Relaxed structures: ZrWN2

Biaxial strain was applied to ZrWN2 in the (0001) plane. Positive strain is tensile. The atoms and the rest of the lattice relaxed, so that the only stress is the imposed one.

ZrWN2 (P-6), relaxed in r2SCAN (VASP):
{"group": "P-6", "cell": {"a": 5.273, "c": 5.863}, "sites": [["N", "3j", 0.0161, 0.4117, 0], ["N", "3k", 0.0164, 0.3886, 0.5], ["W", "1b", 0, 0, 0.5], ["W", "2h", "1/3", "2/3", 0.2496], ["Zr", "1a", 0, 0, 0], ["Zr", "2i", "2/3", "1/3", 0.2506]]}

ZrWN2 (P-6), relaxed in PBEsol (VASP):
{"group": "P-6", "cell": {"a": 5.242, "c": 5.826}, "sites": [["N", "3j", 0.0161, 0.4128, 0], ["N", "3k", 0.0169, 0.3899, 0.5], ["W", "1b", 0, 0, 0.5], ["W", "2h", "1/3", "2/3", 0.2494], ["Zr", "1a", 0, 0, 0], ["Zr", "2i", "2/3", "1/3", 0.2506]]}

ZrWN2 (P-6), -1% biaxial strain in the (0001) plane, relaxed in r2SCAN (VASP):
{"group": "P-6", "cell": {"a": 5.22, "c": 5.894}, "sites": [["N", "3j", 0.0154, 0.4128, 0], ["N", "3k", 0.0157, 0.3898, 0.5], ["W", "1b", 0, 0, 0.5], ["W", "2h", "1/3", "2/3", 0.2497], ["Zr", "1a", 0, 0, 0], ["Zr", "2i", "2/3", "1/3", 0.2506]]}

ZrWN2 (P-6), -1% biaxial strain in the (0001) plane, relaxed in PBEsol (VASP):
{"group": "P-6", "cell": {"a": 5.19, "c": 5.857}, "sites": [["N", "3j", 0.0154, 0.4141, 0], ["N", "3k", 0.0162, 0.3912, 0.5], ["W", "1b", 0, 0, 0.5], ["W", "2h", "1/3", "2/3", 0.2495], ["Zr", "1a", 0, 0, 0], ["Zr", "2i", "2/3", "1/3", 0.2507]]}

ZrWN2 (P-6), -2% biaxial strain in the (0001) plane, relaxed in r2SCAN (VASP):
{"group": "P-6", "cell": {"a": 5.168, "c": 5.93}, "sites": [["N", "3j", 0.0149, 0.4143, 0], ["N", "3k", 0.015, 0.3911, 0.5], ["W", "1b", 0, 0, 0.5], ["W", "2h", "1/3", "2/3", 0.2499], ["Zr", "1a", 0, 0, 0], ["Zr", "2i", "2/3", "1/3", 0.2506]]}

ZrWN2 (P-6), -2% biaxial strain in the (0001) plane, relaxed in PBEsol (VASP):
{"group": "P-6", "cell": {"a": 5.137, "c": 5.893}, "sites": [["N", "3j", 0.0148, 0.4155, 0], ["N", "3k", 0.0155, 0.3926, 0.5], ["W", "1b", 0, 0, 0.5], ["W", "2h", "1/3", "2/3", 0.2497], ["Zr", "1a", 0, 0, 0], ["Zr", "2i", "2/3", "1/3", 0.2507]]}

ZrWN2 (P-6), -3% biaxial strain in the (0001) plane, relaxed in r2SCAN (VASP):
{"group": "P-6", "cell": {"a": 5.115, "c": 5.968}, "sites": [["N", "3j", 0.0146, 0.4159, 0], ["N", "3k", 0.0143, 0.3926, 0.5], ["W", "1b", 0, 0, 0.5], ["W", "2h", "1/3", "2/3", 0.2504], ["Zr", "1a", 0, 0, 0], ["Zr", "2i", "2/3", "1/3", 0.2506]]}

ZrWN2 (P-6), -3% biaxial strain in the (0001) plane, relaxed in PBEsol (VASP):
{"group": "P-6", "cell": {"a": 5.085, "c": 5.933}, "sites": [["N", "3j", 0.0144, 0.4173, 0], ["N", "3k", 0.0147, 0.3941, 0.5], ["W", "1b", 0, 0, 0.5], ["W", "2h", "1/3", "2/3", 0.2501], ["Zr", "1a", 0, 0, 0], ["Zr", "2i", "2/3", "1/3", 0.2507]]}

ZrWN2 (P-6), -3% biaxial strain in the (0001) plane, other dimensions held, relaxed in r2SCAN (VASP):
{"group": "P-6", "cell": {"a": 5.115, "c": 5.863}, "sites": [["N", "3j", 0.0145, 0.4153, 0], ["N", "3k", 0.0144, 0.3925, 0.5], ["W", "1b", 0, 0, 0.5], ["W", "2h", "1/3", "2/3", 0.2504], ["Zr", "1a", 0, 0, 0], ["Zr", "2i", "2/3", "1/3", 0.2507]]}

ZrWN2 (P-6), -3% biaxial strain in the (0001) plane, other dimensions held, relaxed in PBEsol (VASP):
{"group": "P-6", "cell": {"a": 5.085, "c": 5.826}, "sites": [["N", "3j", 0.0143, 0.4165, 0], ["N", "3k", 0.0148, 0.3939, 0.5], ["W", "1b", 0, 0, 0.5], ["W", "2h", "1/3", "2/3", 0.2501], ["Zr", "1a", 0, 0, 0], ["Zr", "2i", "2/3", "1/3", 0.2508]]}
